Relaxed structures: MnPt3

In MnPt3, one Mn atom in 8 was replaced by Si or Pd. All runs used one cell of 32 atoms, in which the atoms and the lattice relaxed.

MnPt3 (Pm-3m), spin-polarized, relaxed in r2SCAN+rVV10:
{"group": "Pm-3m", "cell": {"a": 3.892}, "sites": [["Mn", "1a", 0, 0, 0], ["Pt", "3c", 0, 0.5, 0.5]]}

Si substituting for Mn in MnPt3 (Pm-3m), 1 in 8, spin-polarized, relaxed in r2SCAN:
{"group": "Pm-3m", "cell": {"a": 7.81}, "sites": [["Mn", "1b", 0.5, 0.5, 0.5], ["Mn", "3c", 0, 0.5, 0.5], ["Mn", "3d", 0, 0, 0.5], ["Pt", "12i", 0, 0.2483, 0.2483], ["Pt", "12j", 0.2496, 0.2496, 0.5], ["Si", "1a", 0, 0, 0]]}

Si substituting for Mn in MnPt3 (Pm-3m), 1 in 8, spin-polarized, relaxed in PBEsol:
{"group": "Pm-3m", "cell": {"a": 7.741}, "sites": [["Mn", "1b", 0.5, 0.5, 0.5], ["Mn", "3c", 0, 0.5, 0.5], ["Mn", "3d", 0, 0, 0.5], ["Pt", "12i", 0, 0.2492, 0.2492], ["Pt", "12j", 0.2498, 0.2498, 0.5], ["Si", "1a", 0, 0, 0]]}

Si substituting for Mn in MnPt3 (Pm-3m), 1 in 8, spin-polarized, relaxed in r2SCAN+rVV10:
{"group": "Pm-3m", "cell": {"a": 7.779}, "sites": [["Mn", "1b", 0.5, 0.5, 0.5], ["Mn", "3c", 0, 0.5, 0.5], ["Mn", "3d", 0, 0, 0.5], ["Pt", "12i", 0, 0.2484, 0.2484], ["Pt", "12j", 0.2497, 0.2497, 0.5], ["Si", "1a", 0, 0, 0]]}

Pd substituting for Mn in MnPt3 (Pm-3m), 1 in 8, spin-polarized, relaxed in r2SCAN:
{"group": "Pm-3m", "cell": {"a": 7.825}, "sites": [["Mn", "1b", 0.5, 0.5, 0.5], ["Mn", "3c", 0, 0.5, 0.5], ["Mn", "3d", 0, 0, 0.5], ["Pd", "1a", 0, 0, 0], ["Pt", "12i", 0, 0.2514, 0.2514], ["Pt", "12j", 0.2504, 0.2504, 0.5]]}

Pd substituting for Mn in MnPt3 (Pm-3m), 1 in 8, spin-polarized, relaxed in PBEsol:
{"group": "Pm-3m", "cell": {"a": 7.752}, "sites": [["Mn", "1b", 0.5, 0.5, 0.5], ["Mn", "3c", 0, 0.5, 0.5], ["Mn", "3d", 0, 0, 0.5], ["Pd", "1a", 0, 0, 0], ["Pt", "12i", 0, 0.2521, 0.2521], ["Pt", "12j", 0.2505, 0.2505, 0.5]]}

Pd substituting for Mn in MnPt3 (Pm-3m), 1 in 8, spin-polarized, relaxed in r2SCAN+rVV10:
{"group": "Pm-3m", "cell": {"a": 7.793}, "sites": [["Mn", "1b", 0.5, 0.5, 0.5], ["Mn", "3c", 0, 0.5, 0.5], ["Mn", "3d", 0, 0, 0.5], ["Pd", "1a", 0, 0, 0], ["Pt", "12i", 0, 0.2514, 0.2514], ["Pt", "12j", 0.2504, 0.2504, 0.5]]}
